Relaxed structures: Li6MgCl8

Biaxial strain was applied to Li6MgCl8 in the (110) plane. Positive strain is tensile. Indices refer to the conventional cell of the ordered crystal (Fm-3m). The atoms and the rest of the lattice relaxed, so that the only stress is the imposed one.

Li6MgCl8 (Fm-3m), relaxed in LDA (GPAW):
{"group": "Fm-3m", "cell": {"a": 9.989}, "sites": [["Cl", "8c", 0.25, 0.25, 0.25], ["Cl", "24e", 0, 0, 0.2454], ["Li", "24d", 0, 0.25, 0.25], ["Mg", "4a", 0, 0, 0]]}

Li6MgCl8 (Fm-3m), -0.75% biaxial strain in the (110) plane, relaxed in LDA (GPAW):
{"group": "Immm", "cell": {"a": 7.01, "b": 7.096, "c": 9.914}, "sites": [["Cl", "4i", 0, 0, 0.2466], ["Cl", "4j", 0, 0.5, 0.2496], ["Cl", "8n", 0.2461, 0.245, 0], ["Li", "2b", 0, 0.5, 0.5], ["Li", "2d", 0, 0.5, 0], ["Li", "8k", 0.25, 0.25, 0.25], ["Mg", "2a", 0, 0, 0]]}

Li6MgCl8 (Fm-3m), -1.5% biaxial strain in the (110) plane, relaxed in LDA (GPAW):
{"group": "Immm", "cell": {"a": 6.957, "b": 7.131, "c": 9.839}, "sites": [["Cl", "4i", 0, 0, 0.2479], ["Cl", "4j", 0, 0.5, 0.2492], ["Cl", "8n", 0.2467, 0.2447, 0], ["Li", "2b", 0, 0.5, 0.5], ["Li", "2d", 0, 0.5, 0], ["Li", "8k", 0.25, 0.25, 0.25], ["Mg", "2a", 0, 0, 0]]}

Li6MgCl8 (Fm-3m), -2.25% biaxial strain in the (110) plane, relaxed in LDA (GPAW):
{"group": "Immm", "cell": {"a": 6.904, "b": 7.169, "c": 9.764}, "sites": [["Cl", "4i", 0, 0, 0.2492], ["Cl", "4j", 0, 0.5, 0.2489], ["Cl", "8n", 0.2473, 0.2442, 0], ["Li", "2b", 0, 0.5, 0.5], ["Li", "2d", 0, 0.5, 0], ["Li", "8k", 0.25, 0.25, 0.25], ["Mg", "2a", 0, 0, 0]]}

Li6MgCl8 (Fm-3m), -2.25% biaxial strain in the (110) plane, other dimensions held, relaxed in LDA (GPAW):
{"group": "Immm", "cell": {"a": 6.904, "b": 7.063, "c": 9.764}, "sites": [["Cl", "4i", 0, 0, 0.249], ["Cl", "4j", 0, 0.5, 0.2494], ["Cl", "8n", 0.2478, 0.2461, 0], ["Li", "2b", 0, 0.5, 0.5], ["Li", "2d", 0, 0.5, 0], ["Li", "8k", 0.25, 0.25, 0.25], ["Mg", "2a", 0, 0, 0]]}
